Cubic K8Se3S from first principles

This crystal was derived from K2Te (Fm-3m) by replacing Te by Se, then replacing 25% of the Se by S in an ordered pattern.

Method
The geometry is from PBE (VASP, 450 eV cutoff) under symmetry constraints. Single-point runs followed with the hybrid HSE06@PBE (GPAW). Values from the machine-learned potential PET-OMat-S+D3(BJ) follow a separate relaxation.

Computing times, on virtual CPUs of a shared server
Method | k-points | One run
PBE (VASP) | 3×3×3 | not given
r2SCAN (VASP) | 3×3×3 | not given
HSE06@PBE (GPAW) | 2×2×2 | 64 s on 4 CPUs
PET-OMat-S+D3(BJ) | n/a | under 1 s on 1 CPU
One run is the wall time to compute the 12-atom cell from scratch, at fixed geometry with those k-points, plus any analysis of its bands, orbitals and charges, which differs between methods.

The formation energy's elemental references include the S8 molecule.

Structure
The crystal is cubic (Pm-3m). Its primitive cell in fractional coordinates:
a, b, c = 7.681, 7.681, 7.681 Å; α, β, γ = 90°, 90°, 90°
K 0.2466 0.7534 0.7534
K 0.2466 0.2466 0.2466
K 0.7534 0.7534 0.2466
K 0.7534 0.2466 0.7534
K 0.7534 0.2466 0.2466
K 0.7534 0.7534 0.7534
K 0.2466 0.2466 0.7534
K 0.2466 0.7534 0.2466
S 0 0 0
Se 0 0.5 0.5
Se 0.5 0 0.5
Se 0.5 0.5 0

Stability
At 0 K, PBE finds no imaginary vibration at the zone centre, though PET-OMat-S+D3(BJ) finds a vibration that is very soft or unstable.

Properties
Property | Method and value
Band gap (eV) | PBE gives 2.12, HSE06@PBE gives 2.93
Formation energy (eV/atom) | PBE gives −1.092, PET-OMat-S+D3(BJ) gives −1.142
Volume per atom (Å³) | PBE gives 37.76, PET-OMat-S+D3(BJ) gives 35.80
Mean static permittivity | PBE gives 6.4
Bulk modulus (GPa) | PBE gives 16, PET-OMat-S+D3(BJ) gives 17
Harmonic-mean electron mass (m_e) | PBE gives 0.332

In PBE the gap is direct in this ordered cell; the valence edge is mainly Se p and S p; the conduction edge is mainly K s and Se s.